Relaxed structures from a DFT study of interstitial Cu in Si2ON2 (Cmc21)

They can include metastable forms and reference structures, such as a clean host or a free molecule. Learned potentials proposed many of the starting structures, and made any amorphous part.

A periodic cell (CuN64O32Si64, charge +2, atomic moments summing to 0.9 μB), relaxed in r2SCAN:
161
Lattice="-8.8846 0 9.712 8.8846 0 9.712 -8.8846 11.0019 0" pbc="T T T"
N -6.385 7.561 0.748
Si -2.892 1.94 2.412
Si -1.57 4.671 2.425
Si -6.005 7.399 2.41
Si -7.295 10.175 2.443
O -4.439 7.093 2.68
O -8.886 9.831 2.929
N -1.95 0.694 3.168
N 1.95 0.692 3.168
N -2.513 3.436 3.182
N -6.945 6.182 3.179
N -6.372 8.921 3.173
Si -1.597 0.883 4.824
Si 1.596 0.882 4.824
Si -2.897 3.599 4.85
Si -7.315 6.331 4.846
Si -5.944 9.039 4.824
Si -6.035 3.58 4.856
Si -1.57 6.326 4.853
O 0 1.108 5.099
O -4.464 3.917 5.109
O -8.885 6.789 5.081
O -4.419 9.441 5.12
Cu -8.885 9.544 5.121
N -10.773 10.271 5.549
N -6.997 10.27 5.55
N -6.387 2.069 5.612
N -2.519 2.069 5.609
N 2.518 2.068 5.609
N -6.98 4.824 5.605
N -1.952 4.816 5.608
N -6.372 7.57 5.607
N -2.498 7.57 5.607
Si -6.015 1.921 7.285
Si -2.878 1.934 7.291
Si 2.877 1.934 7.291
Si -7.319 4.67 7.289
Si -1.571 4.672 7.279
Si 1.569 4.671 7.279
Si -11.771 7.406 7.287
Si -6 7.405 7.288
Si -2.855 7.425 7.283
O -8.885 9.767 7.255
Si -10.512 10.17 7.299
Si -7.258 10.169 7.299
Si -1.567 10.178 7.286
O -4.439 1.581 7.532
O 4.438 1.581 7.532
O -0.001 4.335 7.517
O -4.432 7.103 7.53
O -8.886 4.347 7.552
N -6.942 0.681 8.046
N -1.923 0.678 8.019
N 1.923 0.676 8.019
N -6.377 3.436 8.032
N -2.499 3.431 8.038
N 2.497 3.43 8.039
N -10.826 6.188 8.035
N -6.944 6.187 8.036
N -1.936 6.18 8.036
N 1.935 6.179 8.036
N -11.397 8.931 8.042
N -6.374 8.93 8.043
N -2.49 8.934 8.04
Si -7.321 0.836 9.713
Si -1.576 0.829 9.716
Si 1.575 0.828 9.716
Si 7.321 0.837 9.713
Si -11.759 3.585 9.706
Si -6.012 3.584 9.707
Si -2.871 3.581 9.714
Si 2.869 3.58 9.714
Si -10.457 6.331 9.714
Si -7.314 6.33 9.714
Si -1.567 6.321 9.708
Si 1.566 6.321 9.708
Si -14.922 9.074 9.712
Si -11.782 9.082 9.73
Si -5.988 9.081 9.731
Si -2.849 9.075 9.712
O 0 1.14 9.935
O -8.885 1.179 9.973
O -4.441 3.906 9.958
O 4.439 3.906 9.958
O -8.885 6.669 9.954
O 0 6.657 9.963
O -13.352 9.424 9.964
O -4.418 9.424 9.963
N -6.376 2.066 10.459
N -2.5 2.065 10.461
N 2.5 2.064 10.461
N 6.375 2.066 10.459
N -10.825 4.819 10.464
N -6.947 4.818 10.464
N -1.939 4.815 10.466
N 1.937 4.814 10.466
N -11.396 7.57 10.462
N -6.374 7.569 10.462
N -2.5 7.561 10.46
N -15.885 10.303 10.479
N -10.833 10.319 10.457
N -6.938 10.317 10.457
N -1.885 10.304 10.479
Si -5.994 1.939 12.124
Si -2.863 1.921 12.14
Si 2.862 1.92 12.141
Si -7.317 4.67 12.138
Si -1.57 4.667 12.137
Si 1.568 4.666 12.137
Si -11.75 7.42 12.141
Si -6.02 7.419 12.142
Si -2.881 7.4 12.122
Si -10.456 10.172 12.136
Si -7.316 10.171 12.136
Si -1.591 10.176 12.155
O -4.435 1.59 12.387
O 4.434 1.59 12.387
O -8.886 4.333 12.389
O -0.001 4.348 12.394
O -4.447 7.093 12.393
O -8.886 9.839 12.368
N -1.935 0.68 12.89
N 1.934 0.679 12.89
N -6.374 3.435 12.895
N -2.497 3.43 12.893
N 2.495 3.43 12.893
N -10.822 6.182 12.891
N -6.948 6.181 12.892
N -1.94 6.183 12.891
N -11.385 8.934 12.893
N -6.386 8.934 12.893
N -2.514 8.923 12.885
Si -2.941 9.04 14.536
Si -1.567 0.836 14.564
Si 1.565 0.835 14.564
Si -5.99 3.598 14.562
Si -2.851 3.581 14.568
Si -7.315 6.325 14.566
Si -1.57 6.331 14.558
Si -11.724 9.085 14.57
Si -6.046 9.084 14.57
O -0.001 1.174 14.81
O -4.423 3.917 14.821
O -8.885 6.645 14.821
O -4.466 9.441 14.832
N -2.499 2.069 15.325
N -6.935 4.815 15.32
N -1.907 4.824 15.317
N -6.388 7.569 15.319
N -2.513 7.571 15.319
N -10.809 10.326 15.323
N -6.962 10.325 15.323
Si -2.871 1.921 16.997
Si -1.568 4.671 17.001
Si -6.03 7.424 16.995
Si -7.319 10.177 16.998
O -4.454 7.103 17.241
O -8.885 9.853 17.258
N -2.51 3.437 17.744
N -1.944 0.682 17.758
N -6.396 8.934 17.752

A periodic cell (CuN32O16Si32, charge +2, atomic moments summing to 0.9 μB), relaxed in r2SCAN:
81
Lattice="8.8846 -5.5009 0 -8.8846 -5.5009 0 0 -5.5009 -9.712" pbc="T T T"
Si -2.9 -12.914 -9.702
Si -7.354 -10.205 -9.694
Si -1.566 -10.216 -9.693
Si 1.582 -10.153 -9.703
Si 7.268 -10.155 -9.704
Si 2.857 -7.408 -9.701
O -0.048 -15.444 -9.415
O 4.431 -12.677 -9.441
O -4.463 -12.605 -9.438
O 0.013 -9.967 -9.406
N -2.521 -14.425 -8.933
N 2.412 -14.436 -8.918
N -6.942 -11.685 -8.929
N -1.985 -11.693 -8.929
N 2.165 -11.613 -8.865
N 6.714 -11.623 -8.872
N -2.442 -8.94 -8.92
N 2.473 -8.916 -8.931
Cu 4.411 -11.11 -8.373
Si -1.592 -11.831 -7.267
Si -2.876 -9.099 -7.25
Si 6.05 -9.053 -7.254
Si 2.792 -9.048 -7.252
Si 1.555 -6.324 -7.265
Si 1.569 -11.834 -7.218
O 4.42 -9.549 -7.174
Si -6.04 -9.095 -7.249
Si -1.604 -6.335 -7.219
O -0.004 -12.183 -7.104
O -4.459 -9.424 -7.092
O -0.03 -6.677 -7.092
N -2.538 -13.062 -6.495
N 2.521 -13.064 -6.498
N -6.974 -10.321 -6.499
N -1.944 -10.326 -6.499
N 1.924 -10.314 -6.488
N 6.918 -10.318 -6.49
N -2.553 -7.569 -6.499
N 2.501 -7.556 -6.494
Si -1.586 -10.174 -4.822
Si 1.547 -10.168 -4.807
Si -6.023 -7.425 -4.808
Si -2.895 -7.427 -4.81
Si 2.856 -7.415 -4.809
Si 5.993 -7.419 -4.81
Si -1.585 -4.672 -4.809
Si 1.549 -4.669 -4.823
O -0.02 -9.832 -4.569
O -4.459 -7.076 -4.559
O 4.425 -7.087 -4.568
O -0.019 -4.333 -4.574
N -1.945 -11.691 -4.076
N 1.912 -11.689 -4.079
N -6.391 -8.941 -4.077
N -2.534 -8.946 -4.079
N 2.497 -8.938 -4.074
N 6.35 -8.943 -4.075
N -1.945 -6.193 -4.078
N 1.911 -6.185 -4.074
Si -2.9 -9.086 -2.408
Si 2.853 -9.097 -2.405
Si -7.334 -6.34 -2.405
Si -1.587 -6.346 -2.404
Si 1.539 -6.328 -2.411
Si 7.309 -6.329 -2.411
Si -2.887 -3.601 -2.405
Si 2.86 -3.58 -2.406
O -0.017 -12.159 -2.127
O -4.463 -9.422 -2.123
O 4.425 -9.383 -2.115
O -0.019 -6.663 -2.127
N -6.404 -7.574 -1.652
N -2.52 -7.58 -1.653
N 2.462 -7.578 -1.65
N 6.392 -7.584 -1.652
N -1.979 -10.333 -1.647
N 1.92 -10.327 -1.647
N -1.954 -4.831 -1.647
N 1.938 -4.829 -1.647
Si 2.806 -7.495 -0.004
Si -2.825 -1.994 -0.004

A periodic cell (CuN64O32Si64, charge +2, atomic moments summing to 0.9 μB), relaxed in r2SCAN:
161
Lattice="-8.8846 0 9.712 8.8846 0 9.712 -8.8846 11.0019 0" pbc="T T T"
N -6.425 7.566 0.765
Si -2.867 1.919 2.429
Si -1.559 4.664 2.437
Si -6.021 7.412 2.441
Si -7.29 10.182 2.465
O -4.442 7.09 2.621
O -8.857 9.845 2.596
N -1.928 0.68 3.178
N 1.951 0.697 3.203
N -2.493 3.429 3.185
N -6.951 6.184 3.188
N -6.345 8.946 3.188
Si -1.575 0.833 4.853
Si 1.568 0.838 4.885
Si -6.012 3.585 4.855
Si -2.871 3.583 4.855
Si -7.316 6.329 4.865
Si -1.568 6.328 4.865
Si -11.754 9.082 4.853
Si -6.007 9.081 4.88
Si -2.875 9.08 4.879
O -0.003 1.162 5.108
O -4.441 3.913 5.103
O -8.884 6.665 5.109
O -4.441 9.428 5.124
N -6.376 2.07 5.61
N -2.508 2.068 5.609
N 2.507 2.074 5.619
N -6.946 4.819 5.612
N -1.936 4.817 5.612
N -6.379 7.569 5.611
N -2.505 7.567 5.611
N -10.823 10.322 5.608
N -6.949 10.321 5.615
Si -6.008 1.93 7.278
Si -2.876 1.928 7.278
Si 2.874 1.924 7.297
Si -7.315 4.678 7.284
Si -1.569 4.676 7.284
Si 1.568 4.667 7.29
Si -11.751 7.408 7.274
Si -6.01 7.422 7.287
Si -2.873 7.421 7.286
Si -10.444 10.182 7.27
Si -7.31 10.173 7.293
Si -1.573 10.171 7.292
O 4.443 1.589 7.542
O -8.883 4.344 7.54
O 0 4.344 7.541
O -4.442 7.095 7.535
O -8.884 9.851 7.547
O -4.442 1.59 7.557
N -6.934 0.682 8.039
N -1.95 0.68 8.039
N 1.935 0.686 8.041
N -6.384 3.435 8.035
N -2.5 3.433 8.035
N 2.504 3.435 8.043
N -10.828 6.179 8.043
N -6.941 6.185 8.038
N -1.943 6.184 8.038
N 1.944 6.18 8.044
N -11.362 8.927 8.034
N -6.381 8.934 8.038
N -2.502 8.933 8.037
Si 1.578 0.818 9.715
Si 7.308 0.815 9.715
Si -7.303 0.86 9.695
Si -1.579 0.858 9.695
Si -11.753 3.575 9.717
Si -6.014 3.609 9.7
Si -2.87 3.606 9.699
Si 2.871 3.576 9.717
Si -10.432 6.301 9.71
Si -7.301 6.337 9.711
Si -1.584 6.335 9.71
Si 1.548 6.303 9.711
Si -14.951 9.017 9.682
Si -11.697 9.017 9.684
Si -6.006 9.079 9.711
Si -2.877 9.078 9.71
O -8.869 1.073 9.986
O -0.013 1.08 9.984
O -4.442 3.901 9.961
O 4.444 3.894 9.97
O -8.874 6.656 9.959
O -0.01 6.655 9.959
O -13.324 9.36 9.95
O -4.442 9.418 9.96
N -6.394 2.093 10.465
N -2.493 2.09 10.464
N 2.485 2.069 10.469
N 6.403 2.067 10.469
N -10.819 4.811 10.475
N -6.937 4.828 10.472
N -1.946 4.826 10.471
N 1.937 4.812 10.475
N -11.344 7.563 10.477
N -6.376 7.572 10.468
N -2.509 7.57 10.467
N -6.932 10.316 10.465
N -1.952 10.315 10.465
N -15.617 10.392 10.521
N -11.021 10.387 10.517
Cu -13.342 10.923 11.018
Si 2.87 1.921 12.142
Si -6.072 1.962 12.145
Si -2.815 1.958 12.143
Si -7.305 4.692 12.143
Si -1.579 4.689 12.143
Si 1.56 4.665 12.149
Si -6.013 7.431 12.143
Si -2.871 7.429 12.142
Si -7.316 10.175 12.131
Si -1.567 10.174 12.13
O -4.444 1.469 12.221
Si -11.747 7.411 12.153
Si -10.477 10.18 12.176
O -8.909 9.847 12.314
O 4.444 1.595 12.379
O -8.869 4.337 12.394
O -0.015 4.336 12.393
O -4.442 7.116 12.401
N -1.952 0.695 12.914
N 1.931 0.682 12.891
N -2.538 3.449 12.902
N 2.496 3.432 12.896
N -6.347 3.452 12.904
N -10.817 6.183 12.899
N -6.942 6.192 12.899
N -1.942 6.19 12.898
N -11.421 8.944 12.899
N -6.404 8.937 12.898
N -2.477 8.934 12.897
Si -1.567 0.837 14.596
Si 1.576 0.835 14.565
Si -6.01 3.592 14.594
Si -2.873 3.591 14.593
Si -7.316 6.335 14.57
Si -1.567 6.333 14.569
Si -6.013 9.084 14.565
O 0.004 1.162 14.818
O -4.441 3.913 14.838
O -8.884 6.665 14.822
O -4.441 9.408 14.81
N -2.507 2.073 15.33
N -6.949 4.823 15.329
N -1.933 4.822 15.328
N -6.38 7.571 15.322
N -2.503 7.569 15.322
N -10.818 10.319 15.326
N -6.944 10.323 15.321
Si -2.873 1.922 17.008
Si -1.567 4.666 17.001
Si -6.018 7.409 16.986
Si -7.324 10.183 16.982
O -4.442 7.127 17.266
O -8.883 9.851 17.259
N -6.405 8.929 17.746
N -1.933 0.685 17.752
N -2.502 3.433 17.755

A periodic cell (CuN32O16Si32, charge +2, net moment 1 μB), relaxed in HSE06:
81
Lattice="8.8846 -5.5009 0 -8.8846 -5.5009 0 0 -5.5009 -9.712" pbc="T T T"
Cu -0.005 -12.877 -9.574
O 0.004 -15.141 -9.536
O 0.003 -9.797 -9.484
O -4.437 -12.546 -9.444
O 4.441 -12.544 -9.446
N -2.482 -14.428 -8.956
N 2.491 -14.43 -8.956
N -1.742 -11.78 -9.017
N 1.748 -11.78 -9.017
N -6.98 -11.684 -8.967
N 6.986 -11.683 -8.967
N -2.522 -8.952 -8.967
N 2.526 -8.952 -8.966
Si -6.004 -9.092 -7.271
Si -2.872 -9.075 -7.282
Si 2.877 -9.077 -7.282
Si 6.01 -9.091 -7.272
Si -1.56 -6.328 -7.276
Si 1.565 -6.329 -7.276
Si -1.568 -11.844 -7.236
Si 1.573 -11.845 -7.237
O -4.437 -9.418 -7.051
O 4.443 -9.419 -7.055
O 0.002 -12.213 -7.022
O 0.003 -6.653 -7.023
N -2.523 -13.069 -6.537
N 2.526 -13.069 -6.536
N -6.942 -10.319 -6.528
N -1.942 -10.328 -6.549
N 1.948 -10.33 -6.549
N 6.948 -10.318 -6.529
N -2.494 -7.571 -6.539
N 2.499 -7.571 -6.539
Si -1.568 -10.181 -4.862
Si 1.574 -10.181 -4.862
Si -5.986 -7.422 -4.851
Si -2.855 -7.424 -4.862
Si 2.86 -7.425 -4.862
Si 5.99 -7.422 -4.851
Si -1.562 -4.663 -4.855
Si 1.568 -4.664 -4.854
O 0.003 -9.867 -4.637
O -4.42 -7.093 -4.607
O 4.424 -7.094 -4.605
O 0.003 -4.332 -4.6
N -1.953 -11.687 -4.111
N 1.958 -11.688 -4.111
N -6.372 -8.934 -4.107
N -2.483 -8.934 -4.111
N 2.488 -8.934 -4.11
N 6.378 -8.933 -4.107
N -1.912 -6.188 -4.101
N 1.917 -6.19 -4.1
Si -2.863 -9.102 -2.449
Si 2.867 -9.102 -2.448
Si -7.314 -6.346 -2.443
Si -1.582 -6.323 -2.436
Si 1.585 -6.323 -2.436
Si 7.319 -6.346 -2.443
Si -2.884 -3.573 -2.44
Si 2.889 -3.574 -2.439
O 0.003 -12.165 -2.191
O -4.429 -9.396 -2.174
O 4.434 -9.394 -2.175
O 0.001 -6.674 -2.047
N -1.941 -10.335 -1.683
N 1.947 -10.336 -1.682
N -6.38 -7.575 -1.671
N -2.463 -7.593 -1.663
N 2.465 -7.594 -1.662
N 6.385 -7.575 -1.671
N -1.959 -4.824 -1.676
N 1.963 -4.825 -1.676
Si -2.905 -7.448 -0.018
Si 2.909 -7.448 -0.017
Si -7.297 -4.678 -0.022
Si 7.305 -4.679 -0.023
Si -1.556 -4.631 -0.029
Si 1.562 -4.633 -0.028
Si -2.863 -1.913 -0.004
Si 2.867 -1.915 -0.004

A periodic cell (CuN32O16Si32, charge +1), relaxed in HSE06:
81
Lattice="8.8846 -5.5009 0 -8.8846 -5.5009 0 0 -5.5009 -9.712" pbc="T T T"
Si 2.869 -12.897 -9.709
Si 1.555 -10.156 -9.71
Si 7.336 -10.157 -9.711
Si -7.312 -10.135 -9.702
Si -1.566 -10.134 -9.702
Cu 4.445 -9.866 -9.662
Si -2.862 -7.397 -9.71
O -4.439 -12.517 -9.468
O 4.446 -12.493 -9.484
O -0.001 -15.28 -9.442
O 0.008 -9.778 -9.44
N -2.601 -14.45 -8.976
N 2.517 -14.405 -8.95
N -6.961 -11.66 -8.95
N -1.917 -11.66 -8.951
N -2.512 -8.904 -8.951
N 2.606 -8.948 -8.975
N 1.942 -11.654 -8.948
N 6.95 -11.656 -8.949
Si -1.562 -11.793 -7.27
Si 1.571 -11.804 -7.27
Si -6.007 -9.047 -7.271
Si -2.873 -9.047 -7.272
Si -1.566 -6.304 -7.27
Si 1.568 -6.291 -7.27
Si 2.872 -9.048 -7.241
Si 6.018 -9.05 -7.242
O 0.004 -12.124 -7.026
O -4.44 -9.368 -7.023
O 4.445 -9.374 -6.982
O 0.002 -6.623 -7.027
N -2.484 -13.041 -6.526
N 2.502 -13.038 -6.519
N -6.934 -10.288 -6.521
N -1.947 -10.289 -6.521
N 1.937 -10.288 -6.523
N 6.951 -10.289 -6.522
N -2.495 -7.539 -6.52
N 2.491 -7.539 -6.525
Si -1.574 -10.143 -4.849
Si 1.564 -10.14 -4.844
Si -6.008 -7.385 -4.848
Si -2.87 -7.386 -4.849
Si 2.873 -7.393 -4.847
Si 6.018 -7.393 -4.848
Si -1.558 -4.64 -4.844
Si 1.58 -4.642 -4.849
O -0.005 -9.819 -4.603
O -4.439 -7.064 -4.6
O 4.446 -7.076 -4.62
O 0.012 -4.318 -4.603
N -1.951 -11.649 -4.093
N 1.948 -11.648 -4.093
N -6.374 -8.901 -4.092
N -2.505 -8.901 -4.092
N 2.493 -8.9 -4.094
N 6.399 -8.9 -4.095
N -1.942 -6.148 -4.093
N 1.957 -6.148 -4.092
Si 2.875 -9.054 -2.424
Si -2.849 -9.045 -2.426
Si -7.315 -6.293 -2.425
Si -1.563 -6.293 -2.425
Si 1.573 -6.31 -2.427
Si 7.318 -6.31 -2.428
Si -2.867 -3.553 -2.424
Si 2.855 -3.543 -2.425
O 0.003 -12.123 -2.175
O 4.446 -9.372 -2.181
O 0.004 -6.621 -2.175
O -4.439 -9.393 -2.111
N -1.943 -10.297 -1.664
N 1.948 -10.292 -1.659
N -6.389 -7.54 -1.663
N -2.489 -7.54 -1.664
N 2.496 -7.546 -1.664
N 6.395 -7.546 -1.665
N -1.939 -4.79 -1.659
N 1.95 -4.796 -1.664
Si -2.869 -7.361 -0.002
Si 2.874 -1.861 -0.002

A periodic cell (CuN32O16Si32, net moment 1 μB), relaxed in HSE06:
81
Lattice="8.8846 -5.5009 0 -8.8846 -5.5009 0 0 -5.5009 -9.712" pbc="T T T"
Cu 0.001 -12.898 -9.7
Si -7.302 -10.196 -9.706
Si 7.308 -10.195 -9.706
O -4.411 -12.608 -9.473
O 4.416 -12.608 -9.473
O 0.003 -9.812 -9.46
O 0.003 -15.544 -9.372
N -2.505 -14.45 -8.959
N 2.511 -14.45 -8.96
N -6.885 -11.692 -8.951
N 6.89 -11.692 -8.951
N -2.516 -8.935 -8.957
N 2.521 -8.936 -8.957
N -1.932 -11.673 -8.944
N 1.938 -11.673 -8.944
Si -1.574 -11.817 -7.259
Si 1.578 -11.818 -7.259
Si -6.015 -9.083 -7.285
Si -2.878 -9.076 -7.281
Si 2.882 -9.077 -7.281
Si 6.02 -9.083 -7.285
Si -1.573 -6.334 -7.294
Si 1.578 -6.334 -7.294
O 0.002 -6.661 -7.072
O 0.002 -12.1 -6.978
O -4.446 -9.393 -7.024
O 4.451 -9.394 -7.024
N -2.481 -13.076 -6.529
N 2.485 -13.076 -6.529
N -6.941 -10.323 -6.537
N -1.958 -10.314 -6.519
N 1.963 -10.314 -6.519
N 6.946 -10.323 -6.536
N -2.493 -7.572 -6.529
N 2.498 -7.572 -6.529
Si -1.57 -10.165 -4.85
Si 1.575 -10.165 -4.85
Si -6.025 -7.423 -4.856
Si -2.882 -7.422 -4.864
Si 2.887 -7.422 -4.864
Si 6.03 -7.423 -4.856
Si -1.572 -4.673 -4.867
Si 1.577 -4.673 -4.867
O 0.003 -9.842 -4.618
O -4.454 -7.111 -4.625
O 4.459 -7.111 -4.625
O 0.003 -4.372 -4.621
N -1.94 -11.677 -4.098
N 1.946 -11.677 -4.098
N -6.402 -8.926 -4.1
N -2.496 -8.926 -4.101
N 2.502 -8.926 -4.101
N 6.408 -8.926 -4.099
N -1.986 -6.165 -4.114
N 1.991 -6.165 -4.114
Si -1.587 -6.324 -2.457
Si 1.592 -6.324 -2.457
Si -2.873 -9.081 -2.433
Si 2.877 -9.082 -2.433
Si -7.311 -6.33 -2.424
Si 7.315 -6.33 -2.424
Si -2.865 -3.581 -2.432
Si 2.869 -3.581 -2.432
O 0.002 -6.644 -2.34
O 0.002 -12.161 -2.183
O -4.444 -9.418 -2.195
O 4.449 -9.418 -2.194
N -1.938 -10.317 -1.671
N 1.942 -10.318 -1.671
N -6.377 -7.572 -1.673
N -2.522 -7.557 -1.698
N 2.526 -7.557 -1.698
N 6.382 -7.572 -1.674
N -1.933 -4.822 -1.672
N 1.937 -4.822 -1.672
Si -2.841 -7.437 -0.011
Si 2.845 -7.437 -0.011
Si -1.569 -4.653 -0.001
Si 1.575 -4.653 -0.001
Si -2.899 -1.925 -0.003
Si 2.904 -1.926 -0.003

A periodic cell (CuN32O16Si32, charge -1), relaxed in HSE06:
81
Lattice="8.8846 -5.5009 0 -8.8846 -5.5009 0 0 -5.5009 -9.712" pbc="T T T"
Si 1.577 -10.19 -9.711
O -0.007 -15.329 -9.507
O -4.46 -12.614 -9.503
O 4.453 -12.62 -9.504
O -0.004 -9.881 -9.488
N -2.494 -14.424 -8.973
N 2.473 -14.419 -8.971
N -6.95 -11.682 -8.971
N 6.94 -11.686 -8.974
N -2.485 -8.927 -8.971
N 2.475 -8.921 -8.971
N -1.999 -11.654 -8.945
N 1.995 -11.648 -8.941
Cu 0.008 -13.478 -8.462
Si -6.03 -9.061 -7.286
Si -2.866 -9.125 -7.3
Si 2.855 -9.12 -7.3
Si 6.019 -9.063 -7.286
Si -1.586 -6.344 -7.293
Si 1.574 -6.342 -7.291
Si -1.324 -11.943 -7.247
Si 1.322 -11.938 -7.241
O -4.458 -9.398 -7.092
O 4.445 -9.392 -7.085
O -0.005 -6.648 -7.068
N -1.944 -10.349 -6.572
N 1.935 -10.344 -6.569
N -2.503 -7.589 -6.551
N -2.477 -13.079 -6.531
N 2.474 -13.077 -6.528
N -6.938 -10.332 -6.544
N 6.925 -10.335 -6.544
N 2.492 -7.587 -6.547
O -0.005 -11.808 -6.177
Si -1.529 -10.194 -4.915
Si 1.524 -10.19 -4.91
Si -6.027 -7.415 -4.875
Si -2.874 -7.447 -4.877
Si 2.867 -7.441 -4.875
Si 6.02 -7.418 -4.879
Si -1.584 -4.678 -4.872
Si 1.572 -4.675 -4.871
O -4.445 -7.123 -4.625
O 4.439 -7.118 -4.63
O -0.006 -4.375 -4.637
O -0.004 -9.745 -4.531
N -1.973 -11.67 -4.104
N 1.968 -11.666 -4.1
N -2.497 -8.953 -4.131
N -6.405 -8.929 -4.109
N 2.489 -8.947 -4.13
N 6.39 -8.932 -4.109
N -1.959 -6.189 -4.119
N 1.951 -6.184 -4.115
Si -2.876 -9.077 -2.464
Si 2.866 -9.073 -2.463
Si -7.312 -6.324 -2.452
Si 7.304 -6.326 -2.455
Si -1.582 -6.331 -2.445
Si 1.572 -6.329 -2.442
Si -2.867 -3.582 -2.442
Si 2.857 -3.58 -2.443
O -0.004 -12.121 -2.195
O -4.451 -9.39 -2.207
O 4.439 -9.388 -2.204
O -0.005 -6.65 -2.208
N -1.969 -10.325 -1.687
N 1.958 -10.321 -1.686
N -6.409 -7.573 -1.686
N -2.499 -7.577 -1.686
N 2.49 -7.573 -1.683
N 6.401 -7.576 -1.688
N -1.952 -4.825 -1.686
N 1.941 -4.822 -1.685
Si -2.876 -7.392 -0.005
Si 2.866 -7.388 -0.003
Si -7.285 -4.683 -0.025
Si -1.585 -4.692 0
Si 7.27 -4.684 -0.025
Si -2.862 -1.937 -0.019
Si 2.854 -1.932 -0.017

A periodic cell (CuN32O16Si32, charge -2, net moment 1 μB), relaxed in HSE06:
81
Lattice="8.8846 -5.5009 0 -8.8846 -5.5009 0 0 -5.5009 -9.712" pbc="T T T"
O -0.004 -9.787 -9.602
O -0.005 -15.391 -9.535
O -4.446 -12.625 -9.512
O 4.438 -12.628 -9.511
N -2.496 -14.435 -8.982
N 2.482 -14.432 -8.982
N -6.931 -11.692 -8.971
N -1.949 -11.673 -8.966
N 1.942 -11.669 -8.964
N 6.922 -11.693 -8.972
N -2.494 -8.942 -8.971
N 2.485 -8.94 -8.972
Cu 0 -13.625 -8.309
Si -2.859 -9.127 -7.293
Si 2.849 -9.125 -7.293
Si -6.043 -9.025 -7.286
Si 6.032 -9.027 -7.286
Si -1.591 -6.335 -7.295
Si 1.582 -6.334 -7.295
Si -1.174 -11.888 -7.235
Si 1.164 -11.884 -7.233
O -4.461 -9.364 -7.079
O 4.45 -9.364 -7.077
O -0.005 -6.625 -7.081
N -2.447 -13.043 -6.553
N 2.438 -13.04 -6.552
N -1.914 -10.323 -6.557
N 1.905 -10.321 -6.556
N -2.496 -7.583 -6.553
N 2.487 -7.581 -6.551
N -6.925 -10.326 -6.547
N 6.914 -10.328 -6.546
O -0.007 -11.922 -5.919
Si -1.513 -10.208 -4.907
Si 1.507 -10.205 -4.905
Si -2.877 -7.451 -4.883
Si -6.045 -7.403 -4.907
Si 2.869 -7.447 -4.882
Si 6.036 -7.404 -4.907
Si -1.587 -4.674 -4.878
Si 1.576 -4.672 -4.878
O -4.452 -7.138 -4.653
O 4.444 -7.135 -4.652
O -0.005 -4.397 -4.639
O -0.004 -9.736 -4.478
N -2.016 -11.654 -4.079
N 2.008 -11.652 -4.078
N -6.413 -8.917 -4.119
N -2.488 -8.949 -4.133
N 2.48 -8.946 -4.133
N 6.402 -8.919 -4.118
N -1.975 -6.184 -4.123
N 1.966 -6.181 -4.122
Si -2.872 -9.076 -2.472
Si 2.863 -9.074 -2.471
Si -1.587 -6.329 -2.451
Si 7.296 -6.328 -2.45
Si -2.865 -3.58 -2.454
Si 2.855 -3.578 -2.455
Si -7.305 -6.327 -2.449
Si 1.578 -6.328 -2.449
O -0.005 -12.117 -2.21
O -4.45 -9.382 -2.226
O 4.44 -9.382 -2.224
O -0.004 -6.636 -2.235
N -1.981 -10.33 -1.684
N 1.971 -10.327 -1.685
N -6.41 -7.581 -1.68
N -2.492 -7.581 -1.692
N 2.484 -7.579 -1.69
N 6.402 -7.583 -1.681
N -1.969 -4.829 -1.694
N 1.96 -4.827 -1.695
Si -2.85 -7.389 -0.003
Si 2.841 -7.386 -0.002
Si -7.277 -4.695 -0.027
Si -1.571 -4.701 -0.004
Si 1.563 -4.699 -0.005
Si 7.266 -4.696 -0.027
Si -2.876 -1.951 -0.012
Si 2.868 -1.948 -0.012

A periodic cell (CuN32O16Si32, charge -3), relaxed in HSE06:
81
Lattice="8.8846 -5.5009 0 -8.8846 -5.5009 0 0 -5.5009 -9.712" pbc="T T T"
Si 1.27 -15.574 -9.652
Si -2.873 -12.98 -9.708
Si 2.872 -12.899 -9.691
Si 1.567 -10.126 -9.685
Si 7.481 -10.145 -9.681
Si -2.834 -7.48 -9.696
Si -1.583 -10.281 -9.612
O 4.462 -12.627 -9.493
O -4.436 -12.548 -9.484
O -0.009 -9.849 -9.455
N 2.416 -14.372 -8.953
N -1.796 -11.863 -8.98
N -6.994 -11.651 -8.99
N 6.263 -9.025 -8.987
N -1.879 -6.249 -8.975
N 2.001 -11.612 -8.918
N -2.532 -9.008 -8.933
N 2.492 -8.872 -8.948
Cu -0.059 -14.798 -7.833
Si -1.03 -12.713 -7.561
Si 6.009 -9.112 -7.284
Si -6.073 -9.008 -7.298
Si 2.877 -8.968 -7.27
Si -1.571 -6.362 -7.297
Si 1.476 -6.241 -7.333
Si 1.633 -11.703 -7.233
Si -2.899 -9.131 -7.231
O -4.524 -9.333 -7.079
O 4.43 -9.329 -7.012
O 0.065 -11.703 -6.871
O -0.021 -6.749 -6.92
N -2.424 -13.142 -6.524
N 2.488 -13 -6.5
N 6.875 -10.385 -6.5
N -6.995 -10.252 -6.511
N -2.095 -10.304 -6.461
N 2.048 -10.223 -6.471
N -2.562 -7.549 -6.532
N 2.488 -7.46 -6.537
Si -1.608 -10.202 -4.917
Si 2.886 -7.378 -4.861
Si 6.066 -7.416 -4.893
Si 1.554 -10.11 -4.828
Si -2.878 -7.476 -4.846
Si -6.037 -7.38 -4.829
Si -1.627 -4.713 -4.837
Si 1.542 -4.648 -4.84
O 4.471 -7.116 -4.652
O -0.018 -9.834 -4.611
O -4.458 -7.144 -4.572
O -0.042 -4.414 -4.597
N -1.924 -11.711 -4.079
N 1.964 -11.619 -4.074
N -2.485 -8.952 -4.053
N -6.484 -8.875 -4.083
N 2.468 -8.862 -4.064
N 6.393 -8.947 -4.08
N -1.994 -6.208 -4.067
N 1.992 -6.127 -4.075
Si -2.899 -9.149 -2.407
Si 2.864 -9.063 -2.384
Si -1.607 -6.378 -2.396
Si 1.565 -6.308 -2.414
Si 7.286 -6.327 -2.402
Si -7.3 -6.249 -2.389
Si -2.839 -3.611 -2.403
Si 2.817 -3.543 -2.422
O 0.005 -12.068 -2.175
O -4.509 -9.379 -2.24
O 4.455 -9.336 -2.206
O -0.008 -6.636 -2.232
N -2.525 -7.63 -1.671
N -6.418 -7.55 -1.665
N 2.494 -7.528 -1.651
N 1.909 -4.791 -1.653
N -2.161 -10.444 -1.605
N 2.068 -10.332 -1.602
N 6.468 -7.645 -1.643
N -1.985 -4.888 -1.61
O -0.074 -9.489 -0.772
Si 2.864 -1.849 -0.003
